Relaxed structures: Ca2GeS4

In Ca2GeS4, one S atom in 16 (site 3 of 4) was replaced by N, As or Se. All runs used one cell of 28 atoms, in which the atoms and the lattice relaxed.

Ca2GeS4 (P21), relaxed in HSE06:
{"group": "P2_1", "cell": {"a": 6.559, "b": 6.762, "c": 7.698, "beta": 107.39}, "sites": [["Ca", "2a", 0.2189, 0.5008, 0.0518], ["Ca", "2a", 0.2516, 0.5228, 0.5621], ["Ge", "2a", 0.2431, 0.9659, 0.8091], ["S", "2a", 0.0089, 0.235, 0.2606], ["S", "2a", 0.0363, 0.2307, 0.7538], ["S", "2a", 0.4319, 0.9052, 0.0918], ["S", "2a", 0.4424, 0.9182, 0.627]]}

Ca2GeS4 (P21), relaxed in PBEsol:
{"group": "P2_1", "cell": {"a": 6.474, "b": 6.652, "c": 7.597, "beta": 107.56}, "sites": [["Ca", "2a", 0.2198, 0.5006, 0.0537], ["Ca", "2a", 0.2485, 0.5199, 0.5617], ["Ge", "2a", 0.2411, 0.9675, 0.8089], ["S", "2a", 0.0163, 0.2323, 0.262], ["S", "2a", 0.0294, 0.2368, 0.7528], ["S", "2a", 0.4343, 0.9022, 0.0962], ["S", "2a", 0.4391, 0.9193, 0.6209]]}

Ca2GeS4 (P21), relaxed in r2SCAN:
{"group": "P2_1", "cell": {"a": 6.54, "b": 6.746, "c": 7.681, "beta": 107.41}, "sites": [["Ca", "2a", 0.2194, 0.5004, 0.0525], ["Ca", "2a", 0.2515, 0.52, 0.5622], ["Ge", "2a", 0.2411, 0.9657, 0.8084], ["S", "2a", 0.0111, 0.2333, 0.2608], ["S", "2a", 0.0337, 0.2316, 0.7532], ["S", "2a", 0.4305, 0.9076, 0.0927], ["S", "2a", 0.4399, 0.9201, 0.6246]]}

Ca2GeS4 (P21), relaxed in r2SCAN+D3(BJ):
{"group": "P2_1", "cell": {"a": 6.493, "b": 6.683, "c": 7.618, "beta": 107.44}, "sites": [["Ca", "2a", 0.2203, 0.5002, 0.0535], ["Ca", "2a", 0.2509, 0.5178, 0.5621], ["Ge", "2a", 0.2394, 0.9658, 0.8079], ["S", "2a", 0.0146, 0.2318, 0.2614], ["S", "2a", 0.0311, 0.2335, 0.7528], ["S", "2a", 0.4297, 0.9085, 0.0944], ["S", "2a", 0.4374, 0.9211, 0.6217]]}

Ca2GeS4 (P21), relaxed in HISS:
{"group": "P2_1", "cell": {"a": 6.54, "b": 6.738, "c": 7.684, "beta": 107.43}, "sites": [["Ca", "2a", 0.2185, 0.5004, 0.0517], ["Ca", "2a", 0.2537, 0.5213, 0.5623], ["Ge", "2a", 0.2422, 0.9657, 0.8084], ["S", "2a", 0.0078, 0.2348, 0.2606], ["S", "2a", 0.0366, 0.2295, 0.7537], ["S", "2a", 0.43, 0.9073, 0.0902], ["S", "2a", 0.4411, 0.9196, 0.6276]]}

N substituting for S (site 3 of 4) in Ca2GeS4 (P21), 1 in 16, spin-polarized, relaxed in HSE06:
28
Lattice="4.2767 0.0694 7.3718 -6.4511 6.7084 -0.0137 -6.6692 -6.9208 -0.0136" pbc="T T T"
Ca -5.368 -0.25 0.335
N -3.597 -3.385 0.423
Ca -11.697 -0.92 0.374
S -3.987 3.062 0.605
Ge -8.59 -0.424 1.427
Ge -2.097 -0.218 1.421
S -7.108 -1.991 1.897
S -0.684 -1.855 1.946
S -7.493 1.438 1.871
S -0.889 1.548 1.885
Ca -3.118 -3.244 2.718
S -3.877 -0.507 2.711
S -10.324 -0.74 2.759
Ca -2.642 3.449 3.185
Ca 0.282 0.021 4.122
Ca -6.197 0.259 4.239
S -5.049 -4.259 4.614
S -5.04 2.831 4.592
S -8.055 -2.014 5.316
S -1.548 -1.942 5.525
S -1.679 1.546 5.492
Ge -0.164 3.125 5.83
S -7.941 1.411 6.084
Ge -0.153 -3.527 6.185
S -4.798 -0.666 6.675
S 1.576 -0.564 6.719
Ca -3.516 3.356 6.938
Ca -3.595 -3.472 6.95

N substituting for S (site 3 of 4) in Ca2GeS4 (P21), 1 in 16, spin-polarized, relaxed in PBEsol:
28
Lattice="4.189 0.1034 7.2358 -6.3139 6.5108 0.0165 -6.6556 -6.8403 0.025" pbc="T T T"
Ca -5.217 -0.644 0.336
N -3.683 -2.933 0.386
Ca -11.547 -1.047 0.465
S -3.848 3.014 0.664
Ge -2.038 -0.227 1.4
Ge -8.501 -0.494 1.49
S -0.771 1.51 1.826
S -7.479 1.407 1.936
S -6.974 4.618 1.943
S -6.999 -2.062 1.978
Ca -3.171 -3.115 2.69
S -3.806 -0.363 2.727
S -10.216 -0.865 2.845
Ca -2.578 3.256 3.181
Ca 0.233 -0.03 4.026
Ca -6.203 0.162 4.2
S -5.055 -4.274 4.544
S -4.986 2.709 4.514
S -1.727 -1.92 5.249
S -8.074 -2.037 5.285
S -1.671 1.424 5.485
Ge -0.17 3.031 5.763
Ge -0.246 -3.382 6.042
S -7.847 1.312 6.095
S 1.587 -0.57 6.523
S -4.764 -0.689 6.582
Ca -3.637 -3.418 6.845
Ca -3.517 3.224 6.861

N substituting for S (site 3 of 4) in Ca2GeS4 (P21), 1 in 16, spin-polarized, relaxed in r2SCAN:
28
Lattice="4.2382 0.0535 7.333 -6.4356 6.6823 -0.003 -6.6376 -6.8789 0.0175" pbc="T T T"
N -3.597 -3.359 0.439
Ca -11.67 -0.868 0.426
Ca -5.343 -0.227 0.358
S -3.987 3.032 0.627
Ge -2.067 -0.222 1.428
Ge -8.55 -0.41 1.456
S -7.063 -1.975 1.935
S -7.448 1.453 1.881
S -0.84 1.537 1.871
S -7.101 4.813 1.948
Ca -3.1 -3.237 2.744
S -3.841 -0.477 2.734
S -10.275 -0.698 2.805
Ca -2.646 3.403 3.179
Ca 0.276 -0.012 4.111
Ca -6.195 0.225 4.231
S -5.061 -4.22 4.611
S -5.061 2.831 4.562
S -8.069 -1.997 5.339
S -1.589 -1.932 5.501
S -1.714 1.513 5.457
Ge -0.207 3.098 5.809
S -7.959 1.393 6.049
Ge -0.186 -3.518 6.157
S -4.808 -0.659 6.665
S 1.563 -0.572 6.682
Ca -3.603 -3.465 6.944
Ca -3.54 3.323 6.915

N substituting for S (site 3 of 4) in Ca2GeS4 (P21), 1 in 16, spin-polarized, relaxed in r2SCAN+D3(BJ):
28
Lattice="4.1668 0.0037 7.2329 -6.4064 6.656 -0.0023 -6.5304 -6.7775 0.0658" pbc="T T T"
Ca -5.241 -0.07 0.392
N -3.566 -3.39 0.478
Ca -11.656 -0.552 0.488
S -3.936 2.815 0.653
Ge -2.01 -0.233 1.432
Ge -8.463 -0.365 1.468
S -0.738 1.51 1.828
S -7.347 1.49 1.859
S -6.963 -1.907 1.964
S -7.015 4.779 1.952
Ca -3.01 -3.237 2.787
S -10.169 -0.63 2.832
S -3.758 -0.465 2.755
Ca -2.64 3.374 3.145
Ca 0.278 -0.042 4.09
Ca -6.154 0.191 4.176
S -5.065 2.827 4.486
S -5.03 -4.135 4.573
S -1.773 1.482 5.337
S -8.011 -1.94 5.382
S -1.594 -1.879 5.478
S -8.002 1.431 5.836
Ge -0.263 3.047 5.757
Ge -0.214 -3.499 6.079
S -4.867 -0.692 6.61
S 1.567 -0.626 6.588
Ca -3.554 3.28 6.829
Ca -3.579 -3.444 6.894

N substituting for S (site 3 of 4) in Ca2GeS4 (P21), 1 in 16, spin-polarized, relaxed in HISS:
28
Lattice="4.2536 0.0636 7.3471 -6.4376 6.6918 -0.0063 -6.6393 -6.8884 -0.0049" pbc="T T T"
Ca -5.344 -0.205 0.342
N -3.594 -3.424 0.423
Ca -11.672 -0.884 0.389
S -3.989 3.052 0.603
Ge -8.557 -0.408 1.434
Ge -2.081 -0.212 1.421
S -7.086 -1.964 1.902
S -0.686 -1.845 1.94
S -7.463 1.439 1.87
S -0.881 1.541 1.888
Ca -3.11 -3.251 2.724
S -3.849 -0.505 2.701
S -10.28 -0.707 2.758
Ca -2.648 3.434 3.178
Ca 0.294 0.01 4.122
Ca -6.174 0.242 4.226
S -5.051 -4.214 4.612
S -5.048 2.832 4.589
S -8.034 -2.005 5.318
S -1.536 -1.938 5.536
S -1.684 1.542 5.472
Ge -0.185 3.113 5.815
S -7.937 1.408 6.045
Ge -0.167 -3.536 6.16
S -4.796 -0.648 6.674
S 1.585 -0.527 6.703
Ca -3.586 -3.469 6.94
Ca -3.52 3.349 6.923

As substituting for S (site 3 of 4) in Ca2GeS4 (P21), 1 in 16, spin-polarized, relaxed in HSE06:
28
Lattice="4.3071 0.0665 7.405 -6.5154 6.7275 -0.0058 -6.6405 -6.8486 -0.0562" pbc="T T T"
Ca -11.895 -0.18 0.309
Ca -5.261 -0.03 0.34
S -3.947 2.734 0.646
As -4.068 -4.133 0.867
Ge -8.641 -0.336 1.357
Ge -2.059 -0.248 1.406
S -7.419 1.478 1.733
S -7.124 -1.884 1.844
S -0.827 1.545 1.808
S -7.051 4.934 1.901
S -10.358 -0.725 2.688
S -3.792 -0.592 2.72
Ca -2.606 3.504 3.222
Ca -2.549 -3.21 3.308
Ca -6.204 0.142 4.11
Ca 0.413 0.202 4.141
S -5.101 -3.975 4.574
S -5.031 2.779 4.65
S -8.286 1.573 5.397
S -8.059 -1.871 5.472
S -1.69 1.627 5.452
S -1.464 -1.793 5.566
Ge -0.251 -3.61 5.998
Ge -0.19 3.187 5.959
S -4.949 -0.645 6.683
S 1.691 -0.567 6.718
Ca -3.639 -3.395 6.957
Ca -3.518 3.5 6.976

As substituting for S (site 3 of 4) in Ca2GeS4 (P21), 1 in 16, spin-polarized, relaxed in PBEsol:
28
Lattice="4.2247 0.072 7.2856 -6.4125 6.612 0.013 -6.5481 -6.7433 -0.0411" pbc="T T T"
Ca -11.712 -0.206 0.334
Ca -5.181 -0.032 0.369
S -3.882 2.664 0.677
As -4.006 -4.109 0.925
Ge -8.521 -0.332 1.35
Ge -2.009 -0.22 1.39
S -7.319 1.507 1.721
S -0.74 1.562 1.781
S -6.968 -1.859 1.854
S -6.904 4.827 1.905
S -10.215 -0.746 2.706
S -3.722 -0.529 2.748
Ca -2.552 3.409 3.178
Ca -2.51 -3.139 3.282
Ca -6.158 0.125 4.056
Ca 0.373 0.157 4.08
S -5.04 -3.919 4.465
S -4.985 2.744 4.549
S -8.222 1.521 5.343
S -7.999 -1.813 5.387
S -1.721 1.577 5.365
S -1.495 -1.723 5.501
Ge -0.273 -3.551 5.941
Ge -0.206 3.141 5.861
S -4.894 -0.673 6.549
S 1.646 -0.56 6.582
Ca -3.596 -3.336 6.85
Ca -3.485 3.447 6.858

As substituting for S (site 3 of 4) in Ca2GeS4 (P21), 1 in 16, spin-polarized, relaxed in r2SCAN:
28
Lattice="4.286 0.0605 7.3836 -6.4958 6.7107 -0.0038 -6.6173 -6.8284 -0.0453" pbc="T T T"
Ca -11.855 -0.173 0.324
Ca -5.241 -0.027 0.352
S -3.944 2.745 0.653
As -4.058 -4.096 0.869
Ge -8.6 -0.335 1.368
Ge -2.039 -0.25 1.411
S -7.383 1.486 1.743
S -0.808 1.546 1.809
S -7.083 -1.886 1.855
S -7.015 4.908 1.905
S -10.316 -0.709 2.706
S -3.768 -0.575 2.738
Ca -2.603 3.477 3.213
Ca -2.543 -3.218 3.304
Ca -6.193 0.116 4.105
Ca 0.401 0.171 4.135
S -5.099 -3.958 4.556
S -5.037 2.785 4.61
S -8.281 1.548 5.388
S -1.708 1.604 5.439
S -8.054 -1.864 5.465
S -1.482 -1.789 5.559
Ge -0.209 3.17 5.939
Ge -0.266 -3.612 5.98
S -4.925 -0.625 6.666
S 1.691 -0.552 6.695
Ca -3.631 -3.395 6.942
Ca -3.522 3.479 6.952

As substituting for S (site 3 of 4) in Ca2GeS4 (P21), 1 in 16, spin-polarized, relaxed in r2SCAN+D3(BJ):
28
Lattice="4.2514 0.0577 7.3207 -6.4469 6.6464 -0.0038 -6.5693 -6.7647 -0.0397" pbc="T T T"
Ca -11.761 -0.176 0.331
Ca -5.196 -0.026 0.362
S -3.924 2.724 0.66
As -4.035 -4.054 0.878
Ge -8.527 -0.331 1.364
Ge -2.013 -0.245 1.404
S -7.318 1.487 1.735
S -0.781 1.543 1.796
S -7.008 -1.876 1.851
S -6.944 4.849 1.896
S -10.231 -0.7 2.707
S -3.728 -0.553 2.743
Ca -2.584 3.427 3.185
Ca -2.524 -3.194 3.283
Ca -6.157 0.096 4.069
Ca 0.389 0.145 4.099
S -5.073 -3.92 4.498
S -5.017 2.766 4.545
S -8.243 1.516 5.345
S -8.014 -1.84 5.418
S -1.718 1.573 5.39
S -1.49 -1.763 5.519
Ge -0.276 -3.583 5.931
Ge -0.219 3.137 5.882
S -4.879 -0.618 6.599
S 1.686 -0.54 6.626
Ca -3.61 -3.366 6.881
Ca -3.506 3.439 6.886

As substituting for S (site 3 of 4) in Ca2GeS4 (P21), 1 in 16, spin-polarized, relaxed in HISS:
28
Lattice="4.2938 0.0656 7.3892 -6.4992 6.7038 -0.0041 -6.6242 -6.8248 -0.053" pbc="T T T"
Ca -11.867 -0.181 0.315
Ca -5.251 -0.031 0.342
S -3.946 2.74 0.634
As -4.07 -4.097 0.85
Ge -8.612 -0.338 1.364
Ge -2.05 -0.25 1.408
S -7.397 1.461 1.738
S -7.114 -1.882 1.843
S -0.835 1.53 1.806
S -7.042 4.915 1.899
S -10.321 -0.714 2.682
S -3.774 -0.583 2.712
Ca -2.614 3.482 3.215
Ca -2.556 -3.21 3.3
Ca -6.177 0.127 4.107
Ca 0.423 0.193 4.135
S -5.101 -3.951 4.573
S -5.03 2.776 4.648
S -8.26 1.565 5.389
S -1.68 1.622 5.442
S -8.037 -1.871 5.466
S -1.46 -1.794 5.553
Ge -0.196 3.176 5.944
Ge -0.26 -3.598 5.976
S -4.93 -0.626 6.686
S 1.691 -0.555 6.716
Ca -3.632 -3.388 6.945
Ca -3.51 3.479 6.966

Se substituting for S (site 3 of 4) in Ca2GeS4 (P21), 1 in 16, relaxed in HSE06:
28
Lattice="4.2876 0.0277 7.3903 -6.5469 6.7542 -0.006 -6.5913 -6.7972 -0.0314" pbc="T T T"
Ca -11.838 -0.089 0.337
Ca -5.248 -0.024 0.368
S -3.938 2.74 0.666
Se -4.055 -4.028 0.763
Ge -8.613 -0.259 1.38
Ge -2.043 -0.241 1.401
S -7.367 1.525 1.789
S -0.81 1.547 1.807
S -7.117 -1.822 1.883
S -7.088 4.953 1.897
S -10.341 -0.612 2.711
S -3.764 -0.551 2.745
Ca -2.63 3.531 3.224
Ca -2.613 -3.202 3.269
Ca -6.198 0.137 4.122
Ca 0.389 0.19 4.14
S -5.087 -3.945 4.613
S -5.062 2.808 4.628
S -8.303 1.59 5.415
S -8.052 -1.842 5.518
S -1.477 -1.789 5.523
S -1.72 1.608 5.462
Ge -0.267 -3.594 5.923
Ge -0.226 3.169 5.975
S -4.915 -0.644 6.691
S 1.66 -0.623 6.711
Ca -3.607 -3.375 6.986
Ca -3.577 3.402 6.993

Se substituting for S (site 3 of 4) in Ca2GeS4 (P21), 1 in 16, relaxed in PBEsol:
28
Lattice="4.2197 0.0262 7.2771 -6.4597 6.6425 0.0025 -6.5087 -6.69 -0.0174" pbc="T T T"
Ca -11.686 -0.096 0.364
Ca -5.177 -0.025 0.386
S -3.879 2.673 0.693
Se -4.009 -3.975 0.798
Ge -8.494 -0.246 1.377
Ge -2.006 -0.227 1.386
S -7.236 1.54 1.782
S -0.757 1.56 1.785
S -6.984 -1.811 1.88
S -6.953 4.852 1.894
S -10.208 -0.604 2.73
S -3.712 -0.532 2.757
Ca -2.563 -3.166 3.233
Ca -2.581 3.454 3.181
Ca -6.145 0.11 4.07
Ca 0.356 0.162 4.077
S -5.036 -3.88 4.51
S -5.01 2.761 4.524
S -8.246 1.538 5.345
S -8.002 -1.781 5.444
S -1.51 -1.722 5.447
S -1.75 1.56 5.374
Ge -0.286 -3.528 5.84
Ge -0.243 3.124 5.885
S -4.87 -0.656 6.57
S 1.624 -0.634 6.579
Ca -3.571 -3.327 6.878
Ca -3.545 3.341 6.884

Se substituting for S (site 3 of 4) in Ca2GeS4 (P21), 1 in 16, relaxed in r2SCAN:
28
Lattice="4.2717 0.0238 7.3695 -6.5298 6.7384 -0.0055 -6.5713 -6.7787 -0.0252" pbc="T T T"
Ca -11.801 -0.085 0.348
Ca -5.229 -0.023 0.376
S -3.94 2.751 0.672
Se -4.05 -3.997 0.769
Ge -8.576 -0.259 1.388
Ge -2.025 -0.242 1.405
S -7.333 1.53 1.794
S -0.794 1.55 1.807
S -7.081 -1.827 1.886
S -7.055 4.931 1.897
S -10.302 -0.599 2.726
S -3.743 -0.536 2.757
Ca -2.624 3.504 3.214
Ca -2.605 -3.214 3.261
Ca -6.185 0.116 4.116
Ca 0.381 0.165 4.131
S -5.087 -3.926 4.587
S -5.063 2.812 4.597
S -8.298 1.57 5.405
S -1.735 1.589 5.446
S -8.048 -1.832 5.506
S -1.493 -1.782 5.51
Ge -0.281 -3.59 5.903
Ge -0.242 3.156 5.953
S -4.892 -0.628 6.67
S 1.666 -0.605 6.686
Ca -3.602 -3.375 6.965
Ca -3.573 3.388 6.97

Se substituting for S (site 3 of 4) in Ca2GeS4 (P21), 1 in 16, relaxed in r2SCAN+D3(BJ):
28
Lattice="4.239 0.0224 7.306 -6.4844 6.6758 -0.0038 -6.5253 -6.7154 -0.0215" pbc="T T T"
Ca -11.716 -0.086 0.357
Ca -5.19 -0.024 0.383
S -3.92 2.729 0.679
Se -4.028 -3.953 0.776
Ge -8.508 -0.253 1.385
Ge -2.002 -0.237 1.397
S -7.267 1.531 1.786
S -0.772 1.549 1.794
S -7.013 -1.817 1.88
S -6.987 4.877 1.89
S -10.222 -0.587 2.729
S -3.707 -0.521 2.758
Ca -2.583 -3.198 3.236
Ca -2.604 3.454 3.187
Ca -6.148 0.096 4.083
Ca 0.373 0.147 4.095
S -5.062 -3.882 4.529
S -5.04 2.791 4.536
S -8.262 1.543 5.36
S -1.745 1.562 5.396
S -8.01 -1.805 5.46
S -1.501 -1.755 5.464
Ge -0.29 -3.558 5.85
Ge -0.251 3.126 5.899
S -4.852 -0.617 6.604
S 1.66 -0.597 6.616
Ca -3.581 -3.341 6.901
Ca -3.555 3.353 6.904

Se substituting for S (site 3 of 4) in Ca2GeS4 (P21), 1 in 16, relaxed in HISS:
28
Lattice="4.272 0.028 7.3733 -6.5293 6.7302 -0.0021 -6.5737 -6.7733 -0.028" pbc="T T T"
Ca -11.808 -0.091 0.343
Ca -5.237 -0.028 0.37
S -3.936 2.745 0.655
Se -4.054 -3.998 0.752
Ge -8.586 -0.26 1.388
Ge -2.034 -0.241 1.404
S -7.353 1.512 1.79
S -0.813 1.534 1.804
S -7.105 -1.816 1.884
S -7.077 4.935 1.897
S -10.304 -0.603 2.706
S -3.745 -0.539 2.736
Ca -2.637 3.508 3.216
Ca -2.62 -3.2 3.262
Ca -6.171 0.127 4.12
Ca 0.398 0.18 4.134
S -5.086 -3.922 4.611
S -5.061 2.806 4.628
S -8.277 1.584 5.409
S -8.03 -1.842 5.511
S -1.473 -1.791 5.511
S -1.711 1.602 5.451
Ge -0.274 -3.582 5.907
Ge -0.233 3.157 5.959
S -4.897 -0.628 6.692
S 1.66 -0.607 6.708
Ca -3.599 -3.366 6.975
Ca -3.568 3.387 6.982
